Trigonal Cu3VSe3S from first principles

This crystal was built from Cu3VTe4 (P-43m) by replacing Te by Se, then replacing 25% of the Se by S in an ordered pattern.

Structure relaxed by PBEsol in the program VASP. Relaxed separately: the machine-learned potential PET-OMat-S.

Computing times, on virtual CPUs of a shared server
Method | k-points | One run
PBEsol (VASP) | 5×5×5 | 2.2 min on 1 CPU
PET-OMat-S | n/a | under 1 s on 1 CPU
One run is the wall time to compute the 8-atom cell from scratch, at fixed geometry with those k-points, plus any analysis of its bands, orbitals and charges, which differs between methods.

The formation energy's elemental references include the S8 molecule.

The crystal is trigonal (R3m). Its primitive cell in POSCAR format:
Cu3VSe3S
1.0
-5.4669 -0.0547 0.0547
-0.0547 -0.0547 5.4669
0.0547 5.4669 -0.0547
V Cu S Se
1 3 1 3
Direct
0.0004 0.0004 0.9996
0.005 0.4968 0.995
0.005 0.005 0.5032
0.4968 0.005 0.995
0.2288 0.2288 0.7712
0.2561 0.7539 0.2461
0.7539 0.7539 0.7439
0.7539 0.2561 0.2461

Band gap (eV): PBEsol gives 0.81
Formation energy (eV/atom): PBEsol gives −0.509, PET-OMat-S gives −0.523
Volume per atom (Å³): PBEsol gives 20.42, PET-OMat-S gives 21.57
Bulk modulus (GPa): PET-OMat-S gives 37
Harmonic-mean electron mass (m_e): PBEsol gives 1.502
Harmonic-mean hole mass (m_e): PBEsol gives 0.53

In PBEsol the gap is indirect; the valence edge is mainly Se p and Cu d.

At 0 K, PET-OMat-S finds no imaginary vibration in a supercell of 64 atoms.